Relaxed structures: MnN2O6

In MnN2O6, every Mn atom was replaced by Mg, Ni or Zn. Each began in the structure of MnN2O6, and the atoms and the lattice relaxed within its symmetry.

MgN2O6 (Pa-3), relaxed in PBEsol (Quantum ESPRESSO):
{"group": "Pa-3", "cell": {"a": 7.561}, "sites": [["Mg", "4a", 0, 0, 0], ["N", "8c", 0.1771, 0.6771, 0.8229], ["O", "24d", 0.0605, 0.7052, 0.3236]]}

NiN2O6 (Pa-3), spin-polarized, relaxed in PBEsol (Quantum ESPRESSO):
{"group": "Pa-3", "cell": {"a": 7.352}, "sites": [["N", "8c", 0.179, 0.6791, 0.8209], ["Ni", "4a", 0, 0, 0], ["O", "24d", 0.057, 0.7014, 0.3172]]}

MgN2O6 (Pa-3), held on the lattice of MnN2O6, relaxed in PBEsol (Quantum ESPRESSO):
{"group": "Pa-3", "cell": {"a": 7.638}, "sites": [["Mg", "4a", 0, 0, 0], ["N", "8c", 0.1758, 0.6758, 0.8242], ["O", "24d", 0.0616, 0.7064, 0.3275]]}
